Relaxed structures: MgCdSe2

In MgCdSe2, every Se atom was replaced by S or Te. Each began in the structure of MgCdSe2, and the atoms and the lattice relaxed within its symmetry.

MgCdSe2 (P3m1), relaxed in PBE (our DFT code):
{"group": "P3m1", "cell": {"a": 4.32, "c": 7.01}, "sites": [["Cd", "1a", 0, 0, 0.4974], ["Mg", "1b", "1/3", "2/3", 0.0039], ["Se", "1a", 0, 0, 0.1148], ["Se", "1b", "1/3", "2/3", 0.6322]]}

MgCdS2 (P3m1), relaxed in PBE (our DFT code):
{"group": "P3m1", "cell": {"a": 4.123, "c": 6.672}, "sites": [["Cd", "1a", 0, 0, 0.4977], ["Mg", "1b", "1/3", "2/3", 0.004], ["S", "1a", 0, 0, 0.1131], ["S", "1b", "1/3", "2/3", 0.6335]]}

MgCdS2 (P3m1), relaxed in LDA (CP2K):
{"group": "P3m1", "cell": {"a": 4.067, "c": 6.551}, "sites": [["Cd", "1a", 0, 0, 0.4986], ["Mg", "1b", "1/3", "2/3", 0.0047], ["S", "1a", 0, 0, 0.1149], ["S", "1b", "1/3", "2/3", 0.6301]]}

MgCdS2 (P3m1), held on the lattice of MgCdSe2, relaxed in PBE (our DFT code):
{"group": "P3m1", "cell": {"a": 4.32, "c": 7.01}, "sites": [["Cd", "1a", 0, 0, 0.4991], ["Mg", "1b", "1/3", "2/3", 0.0022], ["S", "1a", 0, 0, 0.1152], ["S", "1b", "1/3", "2/3", 0.6317]]}

MgCdS2 (P3m1), held on the lattice of MgCdSe2, relaxed in LDA (CP2K):
{"group": "P3m1", "cell": {"a": 4.245, "c": 6.861}, "sites": [["Cd", "1a", 0, 0, 0.4993], ["Mg", "1b", "1/3", "2/3", 0.0034], ["S", "1a", 0, 0, 0.118], ["S", "1b", "1/3", "2/3", 0.6277]]}
